Relaxed structures: AlB3P4

In AlB3P4, every P atom was replaced by As or Sb. Each began in the structure of AlB3P4, and the atoms and the lattice relaxed within its symmetry.

AlB3P4 (R3m), relaxed in LDA (VASP):
{"group": "R3m", "cell": {"a": 3.3, "c": 33.711}, "sites": [["Al", "3a", 0, 0, 0.7481], ["B", "3a", 0, 0, 0.2495], ["B", "3a", 0, 0, 0.5066], ["B", "3a", 0, 0, 0.9928], ["P", "3a", 0, 0, 0.1916], ["P", "3a", 0, 0, 0.4487], ["P", "3a", 0, 0, 0.678], ["P", "3a", 0, 0, 0.9347]]}

AlB3P4 (R3m), relaxed in SCAN+rVV10 (VASP):
{"group": "R3m", "cell": {"a": 3.338, "c": 33.661}, "sites": [["Al", "3a", 0, 0, 0.2511], ["B", "3a", 0, 0, 0.0069], ["B", "3a", 0, 0, 0.4939], ["B", "3a", 0, 0, 0.7505], ["P", "3a", 0, 0, 0.0652], ["P", "3a", 0, 0, 0.3214], ["P", "3a", 0, 0, 0.5523], ["P", "3a", 0, 0, 0.8087]]}

AlB3P4 (R3m), relaxed in r2SCAN+SOC (our DFT code):
{"group": "R3m", "cell": {"a": 3.352, "c": 33.78}, "sites": [["Al", "3a", 0, 0, 0.251], ["B", "3a", 0, 0, 0.0069], ["B", "3a", 0, 0, 0.4939], ["B", "3a", 0, 0, 0.7505], ["P", "3a", 0, 0, 0.0651], ["P", "3a", 0, 0, 0.3214], ["P", "3a", 0, 0, 0.5523], ["P", "3a", 0, 0, 0.8088]]}

AlB3As4 (R3m), relaxed in SCAN+rVV10 (VASP):
{"group": "R3m", "cell": {"a": 3.513, "c": 35.249}, "sites": [["Al", "3a", 0, 0, 0.7492], ["As", "3a", 0, 0, 0.1909], ["As", "3a", 0, 0, 0.4468], ["As", "3a", 0, 0, 0.6794], ["As", "3a", 0, 0, 0.935], ["B", "3a", 0, 0, 0.2496], ["B", "3a", 0, 0, 0.5055], ["B", "3a", 0, 0, 0.9936]]}

AlB3Sb4 (R3m), relaxed in r2SCAN (our DFT code):
{"group": "R3m", "cell": {"a": 3.848, "c": 38.694}, "sites": [["Al", "3a", 0, 0, 0.2512], ["B", "3a", 0, 0, 0.0061], ["B", "3a", 0, 0, 0.4944], ["B", "3a", 0, 0, 0.7503], ["Sb", "3a", 0, 0, 0.065], ["Sb", "3a", 0, 0, 0.3203], ["Sb", "3a", 0, 0, 0.5535], ["Sb", "3a", 0, 0, 0.8092]]}

AlB3Sb4 (R3m), relaxed in PBEsol (our DFT code):
{"group": "R3m", "cell": {"a": 3.803, "c": 38.761}, "sites": [["Al", "3a", 0, 0, 0.2521], ["B", "3a", 0, 0, 0.0065], ["B", "3a", 0, 0, 0.494], ["B", "3a", 0, 0, 0.7503], ["Sb", "3a", 0, 0, 0.065], ["Sb", "3a", 0, 0, 0.3209], ["Sb", "3a", 0, 0, 0.5525], ["Sb", "3a", 0, 0, 0.8088]]}

AlB3Sb4 (R3m), relaxed in LDA (VASP):
{"group": "R3m", "cell": {"a": 3.788, "c": 38.621}, "sites": [["Al", "3a", 0, 0, 0.2522], ["B", "3a", 0, 0, 0.0064], ["B", "3a", 0, 0, 0.494], ["B", "3a", 0, 0, 0.7503], ["Sb", "3a", 0, 0, 0.065], ["Sb", "3a", 0, 0, 0.3209], ["Sb", "3a", 0, 0, 0.5525], ["Sb", "3a", 0, 0, 0.8088]]}

AlB3Sb4 (R3m), relaxed in SCAN+rVV10 (VASP):
{"group": "R3m", "cell": {"a": 3.841, "c": 38.684}, "sites": [["Al", "3a", 0, 0, 0.7486], ["B", "3a", 0, 0, 0.2497], ["B", "3a", 0, 0, 0.5056], ["B", "3a", 0, 0, 0.994], ["Sb", "3a", 0, 0, 0.1908], ["Sb", "3a", 0, 0, 0.4466], ["Sb", "3a", 0, 0, 0.6797], ["Sb", "3a", 0, 0, 0.9351]]}

AlB3Sb4 (R3m), relaxed in r2SCAN+SOC (our DFT code):
{"group": "R3m", "cell": {"a": 3.849, "c": 38.692}, "sites": [["Al", "3a", 0, 0, 0.2512], ["B", "3a", 0, 0, 0.0061], ["B", "3a", 0, 0, 0.4944], ["B", "3a", 0, 0, 0.7503], ["Sb", "3a", 0, 0, 0.065], ["Sb", "3a", 0, 0, 0.3203], ["Sb", "3a", 0, 0, 0.5535], ["Sb", "3a", 0, 0, 0.8093]]}

AlB3Sb4 (R3m), relaxed in HSE06 (our DFT code):
{"group": "R3m", "cell": {"a": 3.832, "c": 38.546}, "sites": [["Al", "3a", 0, 0, 0.7488], ["B", "3a", 0, 0, 0.2497], ["B", "3a", 0, 0, 0.5057], ["B", "3a", 0, 0, 0.9939], ["Sb", "3a", 0, 0, 0.1907], ["Sb", "3a", 0, 0, 0.4467], ["Sb", "3a", 0, 0, 0.6796], ["Sb", "3a", 0, 0, 0.935]]}

AlB3As4 (R3m), held on the lattice of AlB3P4, relaxed in SCAN+rVV10 (VASP):
{"group": "R3m", "cell": {"a": 3.338, "c": 33.661}, "sites": [["Al", "3a", 0, 0, 0.7476], ["As", "3a", 0, 0, 0.191], ["As", "3a", 0, 0, 0.4477], ["As", "3a", 0, 0, 0.679], ["As", "3a", 0, 0, 0.9349], ["B", "3a", 0, 0, 0.2498], ["B", "3a", 0, 0, 0.5062], ["B", "3a", 0, 0, 0.9938]]}

AlB3As4 (R3m), held on the lattice of AlB3P4, relaxed in HSE06 (our DFT code):
{"group": "R3m", "cell": {"a": 3.341, "c": 33.71}, "sites": [["Al", "3a", 0, 0, 0.2522], ["As", "3a", 0, 0, 0.0651], ["As", "3a", 0, 0, 0.3211], ["As", "3a", 0, 0, 0.5524], ["As", "3a", 0, 0, 0.809], ["B", "3a", 0, 0, 0.0063], ["B", "3a", 0, 0, 0.4938], ["B", "3a", 0, 0, 0.7501]]}

AlB3As4 (R3m), held on the lattice of AlB3P4, relaxed in LDA (CP2K):
{"group": "R3m", "cell": {"a": 3.298, "c": 33.576}, "sites": [["Al", "3a", 0, 0, 0.2528], ["As", "3a", 0, 0, 0.0651], ["As", "3a", 0, 0, 0.3213], ["As", "3a", 0, 0, 0.5519], ["As", "3a", 0, 0, 0.8087], ["B", "3a", 0, 0, 0.0065], ["B", "3a", 0, 0, 0.4936], ["B", "3a", 0, 0, 0.7501]]}
